Relaxed structures: TiPtSe4

In TiPtSe4, every Ti atom was replaced by Mo, Ta or W. Each began in the structure of TiPtSe4, and the atoms and the lattice relaxed within its symmetry.

MoPtSe4 (P2/m), spin-polarized, not the ground state, unstable to distortion according to a learned potential, relaxed in rVV10:
{"group": "P2/m", "cell": {"a": 5.583, "b": 3.612, "c": 6.633, "beta": 91.12}, "sites": [["Mo", "1a", 0, 0, 0], ["Pt", "1f", 0, 0.5, 0.5], ["Se", "2m", 0.2517, 0, 0.3293], ["Se", "2n", 0.2625, 0.5, 0.8304]]}

TaPtSe4 (P2/m), unstable to distortion according to a learned potential, relaxed in rVV10:
{"group": "P2/m", "cell": {"a": 5.925, "b": 3.71, "c": 6.412, "beta": 90.16}, "sites": [["Pt", "1f", 0, 0.5, 0.5], ["Se", "2m", 0.2475, 0, 0.6658], ["Se", "2n", 0.2597, 0.5, 0.1709], ["Ta", "1a", 0, 0, 0]]}

WPtSe4 (P2/m), unstable to distortion according to a learned potential, relaxed in rVV10:
{"group": "P2/m", "cell": {"a": 5.651, "b": 3.615, "c": 6.639, "beta": 91.74}, "sites": [["Pt", "1f", 0, 0.5, 0.5], ["Se", "2m", 0.2479, 0, 0.3288], ["Se", "2n", 0.2594, 0.5, 0.834], ["W", "1a", 0, 0, 0]]}

TaPtSe4 (P2/m), held on the lattice of TiPtSe4, relaxed in rVV10:
{"group": "P2/m", "cell": {"a": 5.838, "b": 3.719, "c": 6.24, "beta": 91.19}, "sites": [["Pt", "1f", 0, 0.5, 0.5], ["Se", "2m", 0.2545, 0, 0.6666], ["Se", "2n", 0.2676, 0.5, 0.1716], ["Ta", "1a", 0, 0, 0]]}
